Relaxed structures: ZnGaSiN3

In ZnGaSiN3, every Zn atom was replaced by Mg, Cd or Sn. Each began in the structure of ZnGaSiN3, and the atoms and the lattice relaxed within its symmetry.

ZnGaSiN3 (Cc), relaxed in PBEsol (VASP):
{"group": "Cc", "cell": {"a": 9.361, "b": 5.415, "c": 5.042, "beta": 90.0}, "sites": [["Ga", "4a", 0.4986, 0.167, 0.9946], ["N", "4a", 0.1773, 0.1934, 0.3924], ["N", "4a", 0.3418, 0.3652, 0.8406], ["N", "4a", 0.4814, 0.1721, 0.3783], ["Si", "4a", 0.3327, 0.3378, 0.4881], ["Zn", "4a", 0.1682, 0.1645, 0.9941]]}

ZnGaSiN3 (Cc), relaxed in LDA (GPAW):
{"group": "Cc", "cell": {"a": 9.309, "b": 5.384, "c": 5.02, "beta": 90.01}, "sites": [["Ga", "4a", 0.4987, 0.1685, 0.9941], ["N", "4a", 0.1789, 0.1879, 0.3881], ["N", "4a", 0.3384, 0.3649, 0.8409], ["N", "4a", 0.4834, 0.1766, 0.382], ["Si", "4a", 0.332, 0.3373, 0.4883], ["Zn", "4a", 0.1685, 0.1644, 0.9946]]}

MgGaSiN3 (Cc), relaxed in PBEsol (VASP):
{"group": "Cc", "cell": {"a": 9.515, "b": 5.502, "c": 4.993, "beta": 90.08}, "sites": [["Ga", "4a", 0.4979, 0.1661, 0.507], ["Mg", "4a", 0.1685, 0.1688, 0.5184], ["N", "4a", 0.1774, 0.2002, 0.0987], ["N", "4a", 0.3459, 0.3688, 0.6569], ["N", "4a", 0.4772, 0.1685, 0.1198], ["Si", "4a", 0.3332, 0.3382, 0.0113]]}

CdGaSiN3 (Cc), relaxed in PBEsol (VASP):
{"group": "Cc", "cell": {"a": 9.71, "b": 5.624, "c": 5.133, "beta": 90.05}, "sites": [["Cd", "4a", 0.1683, 0.1677, 0.5162], ["Ga", "4a", 0.4945, 0.161, 0.5052], ["N", "4a", 0.1761, 0.2262, 0.0807], ["N", "4a", 0.3582, 0.3767, 0.6677], ["N", "4a", 0.4665, 0.1592, 0.1307], ["Si", "4a", 0.3363, 0.3439, 0.0115]]}

SnGaSiN3 (Cc), relaxed in PBEsol (VASP):
{"group": "Cc", "cell": {"a": 10.005, "b": 5.964, "c": 5.116, "beta": 92.18}, "sites": [["Ga", "4a", 0.4838, 0.1524, 0.9995], ["N", "4a", 0.1732, 0.3719, 0.4213], ["N", "4a", 0.3949, 0.3924, 0.8182], ["N", "4a", 0.4419, 0.1463, 0.3655], ["Si", "4a", 0.3459, 0.3641, 0.4877], ["Sn", "4a", 0.1603, 0.2336, 0.9958]]}

SnGaSiN3 (Cc), relaxed in LDA (GPAW):
{"group": "Cc", "cell": {"a": 9.998, "b": 5.945, "c": 5.107, "beta": 92.56}, "sites": [["Ga", "4a", 0.4842, 0.1543, 0.0008], ["N", "4a", 0.1736, 0.3718, 0.4153], ["N", "4a", 0.3936, 0.3946, 0.8168], ["N", "4a", 0.4438, 0.1485, 0.3701], ["Si", "4a", 0.3456, 0.364, 0.4876], ["Sn", "4a", 0.1593, 0.2351, 0.9974]]}

CdGaSiN3 (Cc), held on the lattice of ZnGaSiN3, relaxed in r2SCAN (VASP):
{"group": "Cc", "cell": {"a": 9.377, "b": 5.426, "c": 5.038, "beta": 90.03}, "sites": [["Cd", "4a", 0.1689, 0.17, 0.9848], ["Ga", "4a", 0.4937, 0.1622, 0.9966], ["N", "4a", 0.1757, 0.2254, 0.4192], ["N", "4a", 0.3588, 0.3774, 0.8299], ["N", "4a", 0.4664, 0.158, 0.3681], ["Si", "4a", 0.3365, 0.3437, 0.4893]]}

CdGaSiN3 (Cc), held on the lattice of ZnGaSiN3, relaxed in PBEsol (VASP):
{"group": "Cc", "cell": {"a": 9.361, "b": 5.415, "c": 5.042, "beta": 90.0}, "sites": [["Cd", "4a", 0.169, 0.1704, 0.9864], ["Ga", "4a", 0.4939, 0.1624, 0.9968], ["N", "4a", 0.1751, 0.2226, 0.4168], ["N", "4a", 0.3578, 0.3756, 0.831], ["N", "4a", 0.468, 0.1582, 0.3676], ["Si", "4a", 0.3362, 0.343, 0.4894]]}
